Relaxed structures: NbSSe

In a sheet of NbSSe, every S atom was replaced by O or Te. Each began in the structure of NbSSe, and the atoms and the in-plane lattice relaxed within its symmetry.

A sheet of NbOSe, relaxed in LDA (GPAW):
3
Lattice="3.1544 0 0 -1.5772 2.7318 0 0 0 15.963" pbc="T T F"
Se 0 1.821 6.49
Nb 0 0 8.3
O 0 1.821 9.258

A sheet of NbOSe, relaxed in PBE (VASP):
3
Lattice="3.2221 0 0 -1.611 2.7904 0 0 0 15.963" pbc="T T F"
Se 0 1.86 6.47
Nb 0 0 8.296
O 0 1.86 9.283

A sheet of NbTeSe, relaxed in LDA (GPAW):
3
Lattice="3.4985 0 0 -1.7492 3.0298 0 0 0 16.481" pbc="T T F"
Se 0 2.02 6.606
Nb 0 0 8.17
Te 0 2.02 10.068
